Relaxed structures: Co5Si

In Co5Si, the spins of the Co atoms were started parallel, alternating in sign from one plane of Co to the next, or absent. The atoms, the lattice and the sizes of the moments relaxed in each state.

Co5Si (Cmmm), spins ferromagnetic, relaxed in PBEsol (VASP):
{"group": "Cmmm", "cell": {"a": 3.459, "b": 10.38, "c": 3.433}, "sites": [["Co", "2a", 0, 0, 0], ["Co", "4i", 0, 0.3315, 0], ["Co", "4j", 0, 0.1702, 0.5], ["Si", "2c", 0, 0.5, 0.5]]}

Co5Si (Cmmm), spins alternating (100) planes, relaxed in PBEsol (VASP):
{"group": "Cmmm", "cell": {"a": 3.431, "b": 10.241, "c": 3.418}, "sites": [["Co", "2a", 0, 0, 0], ["Co", "4i", 0, 0.3318, 0], ["Co", "4j", 0, 0.1679, 0.5], ["Si", "2c", 0, 0.5, 0.5]]}

Co5Si (Cmmm), no spin, relaxed in PBEsol (VASP):
{"group": "Cmmm", "cell": {"a": 3.43, "b": 10.248, "c": 3.417}, "sites": [["Co", "2a", 0, 0, 0], ["Co", "4i", 0, 0.3318, 0], ["Co", "4j", 0, 0.168, 0.5], ["Si", "2c", 0, 0.5, 0.5]]}
